Relaxed structures: Sn4S5Se3

A uniaxial stress strained Sn4S5Se3 along [100]. Positive strain is tensile. Indices refer to the conventional cell of the ordered crystal (Cm). On the cubic axes of the simpler crystal in which S and Se aren't told apart, [100] is of the type <211>. The atoms and the rest of the lattice relaxed, so that the only stress is the imposed one.

Sn4S5Se3 (Cm), -1.6% uniaxial strain along [100], relaxed in PBEsol (VASP):
{"group": "Cm", "cell": {"a": 12.56, "b": 7.595, "c": 7.37, "beta": 124.4}, "sites": [["S", "2a", 0.3736, 0.5, 0.6156], ["S", "4b", 0.1237, 0.2622, 0.6247], ["S", "4b", 0.1279, 0.2617, 0.1304], ["Se", "2a", 0.3662, 0, 0.6289], ["Se", "2a", 0.368, 0, 0.1117], ["Se", "2a", 0.386, 0.5, 0.1252], ["Sn", "2a", 0.126, 0.5, 0.8779], ["Sn", "2a", 0.1261, 0.5, 0.3766], ["Sn", "4b", 0.3754, 0.2516, 0.377]]}

Sn4S5Se3 (Cm), -0.8% uniaxial strain along [100], relaxed in PBEsol (VASP):
{"group": "Cm", "cell": {"a": 12.662, "b": 7.572, "c": 7.373, "beta": 124.51}, "sites": [["S", "2a", 0.3727, 0.5, 0.6155], ["S", "4b", 0.1226, 0.2615, 0.6238], ["S", "4b", 0.129, 0.261, 0.131], ["Se", "2a", 0.3678, 0, 0.6307], ["Se", "2a", 0.3689, 0, 0.1119], ["Se", "2a", 0.3845, 0.5, 0.1238], ["Sn", "2a", 0.1261, 0.5, 0.3764], ["Sn", "2a", 0.1261, 0.5, 0.8779], ["Sn", "4b", 0.3753, 0.2516, 0.377]]}

Sn4S5Se3 (Cm), +0.8% uniaxial strain along [100], relaxed in PBEsol (VASP):
{"group": "Cm", "cell": {"a": 12.866, "b": 7.533, "c": 7.377, "beta": 124.75}, "sites": [["S", "2a", 0.3712, 0.5, 0.6152], ["S", "4b", 0.1206, 0.2604, 0.6222], ["S", "4b", 0.131, 0.2598, 0.1323], ["Se", "2a", 0.3705, 0, 0.1123], ["Se", "2a", 0.3708, 0, 0.6339], ["Se", "2a", 0.3817, 0.5, 0.1214], ["Sn", "2a", 0.126, 0.5, 0.3761], ["Sn", "2a", 0.1262, 0.5, 0.8778], ["Sn", "4b", 0.3752, 0.2516, 0.3772]]}

Sn4S5Se3 (Cm), +1.6% uniaxial strain along [100], relaxed in PBEsol (VASP):
{"group": "Cm", "cell": {"a": 12.925, "b": 7.516, "c": 7.379, "beta": 124.61}, "sites": [["S", "2a", 0.1295, 0, 0.8741], ["S", "4b", 0.3681, 0.2407, 0.8691], ["S", "4b", 0.3804, 0.2401, 0.3822], ["Se", "2a", 0.1196, 0, 0.3594], ["Se", "2a", 0.1278, 0.5, 0.8909], ["Se", "2a", 0.1288, 0.5, 0.37], ["Sn", "2a", 0.3737, 0, 0.6252], ["Sn", "2a", 0.374, 0, 0.124], ["Sn", "4b", 0.1248, 0.2485, 0.6269]]}

Sn4S5Se3 (Cm), +1.6% uniaxial strain along [100], other dimensions held, relaxed in PBEsol (VASP):
{"group": "Cm", "cell": {"a": 12.928, "b": 7.551, "c": 7.413, "beta": 124.8}, "sites": [["S", "2a", 0.1292, 0, 0.8724], ["S", "4b", 0.3685, 0.2393, 0.8695], ["S", "4b", 0.38, 0.2387, 0.3819], ["Se", "2a", 0.1192, 0, 0.3605], ["Se", "2a", 0.1283, 0.5, 0.8899], ["Se", "2a", 0.1291, 0.5, 0.3716], ["Sn", "2a", 0.3738, 0, 0.6253], ["Sn", "2a", 0.3739, 0, 0.1239], ["Sn", "4b", 0.1248, 0.2484, 0.6268]]}
